Relaxed structures: In2BiSbTe4

In In2BiSbTe4, one Te atom in 16 (next to 2 Bi, 3 In and 1 Sb) was replaced by P, Se or I. All runs used one cell of 32 atoms, in which the atoms and the lattice relaxed.

In2BiSbTe4 (P2/m), relaxed in PBEsol (our DFT code):
{"group": "P2/m", "cell": {"a": 7.732, "b": 4.452, "c": 7.745, "beta": 109.49}, "sites": [["Bi", "1a", 0, 0, 0], ["In", "1e", 0.5, 0.5, 0], ["In", "1g", 0.5, 0, 0.5], ["Sb", "1f", 0, 0.5, 0.5], ["Te", "2m", 0.2418, 0, 0.7438], ["Te", "2n", 0.2445, 0.5, 0.2538]]}

In2BiSbTe4 (P2/m), relaxed in r2SCANh (VASP) (doubtful: the cell's symmetry or starting geometry may have kept it from a lower structure):
{"group": "P2/m", "cell": {"a": 7.773, "b": 4.49, "c": 7.915, "beta": 109.14}, "sites": [["Bi", "1a", 0, 0, 0], ["In", "1f", 0, 0.5, 0.5], ["In", "1g", 0.5, 0, 0.5], ["Sb", "1e", 0.5, 0.5, 0], ["Te", "2m", 0.2597, 0, 0.7648], ["Te", "2n", 0.2497, 0.5, 0.2381]]}

P substituting for Te (next to 2 Bi, 3 In and 1 Sb) in In2BiSbTe4 (P2/m), 1 in 16, relaxed in r2SCAN (our DFT code) (doubtful: the cells may differ in a second way, such as a distortion that only some of them made, so their differences needn't come from the stated change):
32
Lattice="5.1808 0 7.3662 -7.7851 8.9464 0.0157 -7.7851 -8.9464 0.0157" pbc="T T T"
Sb -11.683 -2.259 0.024
Sb -3.898 -2.214 0.009
Sb -3.945 2.237 0.026
Bi -7.7 -8.793 0.133
Bi -7.7 -4.627 0.133
Sb -12.004 2.237 0.209
P -6.377 -6.71 1.659
Te -10.354 -4.497 1.807
Te -6.4 -2.247 1.818
Te -10.388 -0.003 1.818
Te -2.569 0.024 1.791
Te -6.435 2.237 1.777
Te -10.388 4.476 1.818
Te -6.4 6.72 1.818
In -5.317 -8.736 3.539
In -5.317 -4.684 3.539
In -1.357 -2.263 3.715
In -9.143 -2.21 3.731
In -5.161 -0.017 3.746
In -9.089 2.237 3.717
In -1.319 2.237 3.715
In -5.161 4.49 3.746
Te -3.849 2.237 5.535
Te -3.881 -6.71 5.574
Te -7.738 -4.475 5.602
Te 0.038 -4.471 5.592
Te -3.908 -2.318 5.589
Te -7.747 -0.002 5.608
Te 0.048 0.002 5.586
Te -3.908 6.791 5.589
Bi -2.663 -0.024 7.342
Bi -2.663 4.497 7.342

P substituting for Te (next to 2 Bi, 3 In and 1 Sb) in In2BiSbTe4 (P2/m), 1 in 16, relaxed in PBEsol (our DFT code):
32
Lattice="5.156 0 7.2052 -7.7238 8.8476 -0.0015 -7.7238 -8.8476 -0.0015" pbc="T T T"
Sb -3.875 2.212 0.007
Bi -7.621 -8.694 0.126
Bi -7.621 -4.577 0.126
Sb -11.858 2.212 0.182
P -6.343 -6.636 1.666
Te -10.295 -4.44 1.749
Te -6.404 2.212 1.737
Te -2.605 -4.426 1.762
Te -6.366 -2.218 1.783
Te -10.328 0.002 1.76
Te -2.572 0.016 1.75
Te -6.366 6.641 1.783
In -5.267 -8.642 3.454
In -5.267 -4.629 3.454
In -9.035 -2.191 3.613
In -1.312 -2.233 3.614
In -5.109 -0.016 3.647
In -8.993 2.212 3.603
In -1.237 2.212 3.578
In -5.109 4.439 3.647
Te -3.865 -6.636 5.428
Te -7.679 -4.421 5.441
Te -3.885 -2.321 5.432
Te 0.044 -0.003 5.442
Te -3.848 2.212 5.4
Te -3.885 6.745 5.432
Te -7.682 0.001 5.45
Te -7.682 4.423 5.45
Sb -6.411 -2.229 7.192
Sb 1.313 -2.195 7.193
Bi -2.613 -0.026 7.164
Bi -2.613 4.45 7.164

Se substituting for Te (next to 2 Bi, 3 In and 1 Sb) in In2BiSbTe4 (P2/m), 1 in 16, relaxed in r2SCAN (our DFT code) (doubtful: the cells may differ in a second way, such as a distortion that only some of them made, so their differences needn't come from the stated change):
32
Lattice="5.2351 0 7.4182 -7.8567 8.9899 0.0084 -7.8567 -8.9899 0.0084" pbc="T T T"
Sb -11.889 -2.267 0.048
Sb -4.033 -2.228 0.04
Sb -4.037 2.247 0.028
Sb -11.99 2.247 0.096
Se -6.338 -6.742 1.659
Te -10.423 -4.495 1.802
Te -6.435 -2.248 1.791
Te -10.431 -0.009 1.814
Te -2.567 0.001 1.793
Te -6.449 2.247 1.79
Te -10.431 4.504 1.814
Te -6.435 6.743 1.791
In -5.32 -8.876 3.621
In -5.32 -4.609 3.621
In -1.369 -2.259 3.732
In -9.225 -2.236 3.741
In -5.253 -0.004 3.742
In -9.216 2.247 3.734
In -1.357 2.247 3.727
In -5.253 4.499 3.742
Te -3.895 -6.742 5.614
Te -3.887 -2.314 5.634
Te -3.888 2.247 5.618
Te -3.887 6.809 5.634
Te -7.779 -4.498 5.675
Te -7.782 -0.002 5.673
Te 0.077 0.003 5.667
Te -7.782 4.496 5.673
Bi -2.677 -4.524 7.421
Bi -2.71 -0.011 7.411
Bi 5.18 0.029 7.413
Bi -2.71 4.506 7.411

Se substituting for Te (next to 2 Bi, 3 In and 1 Sb) in In2BiSbTe4 (P2/m), 1 in 16, relaxed in PBEsol (our DFT code):
32
Lattice="5.1412 0 7.2653 -7.7126 8.8733 0.0061 -7.7126 -8.8733 0.0061" pbc="T T T"
Bi -7.679 -8.814 0.042
Bi -7.679 -4.496 0.042
Sb -11.596 2.218 0.028
Sb -3.869 2.218 0.018
Se -6.378 -6.655 1.718
Te -2.599 -4.435 1.779
Te -6.385 -2.225 1.799
Te -10.311 -0.002 1.785
Te -2.593 0.005 1.786
Te -6.397 2.218 1.789
Te -2.593 4.432 1.786
Te -6.385 6.662 1.799
In -5.21 -8.762 3.547
In -5.21 -4.548 3.547
In -1.149 2.218 3.54
In -9.003 -2.213 3.648
In -1.29 -2.224 3.642
In -8.997 2.218 3.643
In -5.132 -0.012 3.652
In -5.132 4.449 3.652
Te -3.903 -6.655 5.501
Te 0.027 -4.432 5.52
Te -3.895 -2.303 5.508
Te -7.686 -0.004 5.526
Te 0.022 0 5.518
Te -3.926 2.218 5.522
Te 0.022 4.437 5.518
Te -3.895 6.739 5.508
Sb -6.417 -2.234 7.273
Sb 1.296 -2.203 7.267
Bi -2.587 -0.022 7.262
Bi -2.587 4.459 7.262

Se substituting for Te (next to 2 Bi, 3 In and 1 Sb) in In2BiSbTe4 (P2/m), 1 in 16, relaxed in r2SCANh (VASP) (doubtful: the cells may differ in a second way, such as a distortion that only some of them made, so their differences needn't come from the stated change):
32
Lattice="5.2256 0 7.4396 -7.8097 8.9178 -0.0147 -7.8097 -8.9178 -0.0147" pbc="T T T"
Sb -11.809 -2.244 0.011
Sb -3.999 -2.215 0.026
Sb -3.999 2.229 0.013
Sb -11.905 2.229 0.052
Se -6.31 -6.688 1.637
Te -10.388 -4.459 1.779
Te -6.419 -2.232 1.786
Te -10.397 -0.005 1.789
Te -2.578 0 1.794
Te -6.427 2.229 1.779
Te -10.397 4.464 1.789
Te -6.419 6.69 1.786
In -5.27 -8.801 3.594
In -5.27 -4.576 3.594
In -9.146 -2.219 3.689
In -1.336 -2.24 3.704
In -5.195 -0.001 3.706
In -9.133 2.229 3.684
In -1.304 2.229 3.693
In -5.195 4.46 3.706
Te -3.857 -6.688 5.632
Te -3.848 -2.295 5.65
Te -3.839 2.229 5.621
Te -3.848 6.754 5.65
Te 0.089 -4.451 5.695
Te -7.72 -0.007 5.681
Te 0.09 -0.002 5.703
Te 0.09 4.46 5.703
Bi -2.623 -4.486 7.41
Bi -2.657 -0.01 7.398
Bi 5.187 0.027 7.425
Bi -2.657 4.469 7.398

I substituting for Te (next to 2 Bi, 3 In and 1 Sb) in In2BiSbTe4 (P2/m), 1 in 16, relaxed in r2SCAN (our DFT code) (doubtful: the cells may differ in a second way, such as a distortion that only some of them made, so their differences needn't come from the stated change):
32
Lattice="5.2647 0 7.349 -7.9107 9.1833 0.0146 -7.9107 -9.1833 0.0146" pbc="T T T"
Bi -7.918 -0.004 0.094
Bi -7.918 4.595 0.094
Te -10.508 -4.582 1.776
Te -6.496 -2.313 1.767
Te -10.489 0.007 1.79
Te -2.598 -0.01 1.761
Te -6.477 2.296 1.792
Te -10.489 4.584 1.79
Te -6.496 6.904 1.767
I -6.593 -6.887 1.852
In -9.26 -2.307 3.67
In -1.349 -2.285 3.655
In -5.312 -0.006 3.658
In -9.294 2.296 3.697
In -1.429 2.296 3.697
In -5.312 4.598 3.658
In -5.244 -4.52 3.763
In -5.244 9.112 3.763
Te -4.007 -6.887 5.575
Te -3.963 -2.248 5.611
Te -7.849 -0.001 5.616
Te 0.042 0.001 5.627
Te -7.849 4.592 5.616
Te 0.042 4.59 5.627
Te -3.963 6.84 5.611
Te -4.013 2.296 5.655
Sb -6.466 2.296 7.209
Bi -2.8 -4.493 7.273
Sb 1.212 -2.328 7.347
Bi 5.11 -0.099 7.259
Sb 1.25 2.296 7.318
Sb -6.699 -2.264 7.362

I substituting for Te (next to 2 Bi, 3 In and 1 Sb) in In2BiSbTe4 (P2/m), 1 in 16, relaxed in PBEsol (our DFT code):
32
Lattice="5.175 0 7.1407 -7.7927 9.0931 0.0262 -7.7927 -9.0931 0.0262" pbc="T T T"
Sb -3.915 -2.287 0.027
Sb -11.708 -2.259 0.053
Bi -7.757 0.011 0.069
Bi -7.757 4.536 0.069
Te -2.608 -0.003 1.747
I -6.497 -6.82 1.795
Te -10.4 -4.544 1.773
Te -6.447 -2.287 1.769
Te -10.39 0.005 1.776
Te -6.434 2.273 1.799
Te -10.39 4.542 1.776
Te -6.447 6.834 1.769
In -5.157 -4.479 3.644
In -9.09 -2.282 3.597
In -1.297 -2.265 3.57
In -5.215 0.003 3.555
In -9.104 2.273 3.613
In -1.379 2.273 3.625
In -5.215 4.544 3.555
In -5.157 9.026 3.644
Te -3.994 -6.82 5.418
Te -0.004 -4.542 5.429
Te -3.977 -2.214 5.443
Te -0.002 0.005 5.44
Te -0.002 4.542 5.44
Te -3.977 6.76 5.443
Te -7.797 -0.005 5.455
Te -3.983 2.273 5.451
Bi -2.685 -4.446 7.059
Sb -6.389 2.273 7.083
Sb 1.293 2.273 7.143
Bi -2.685 8.993 7.059
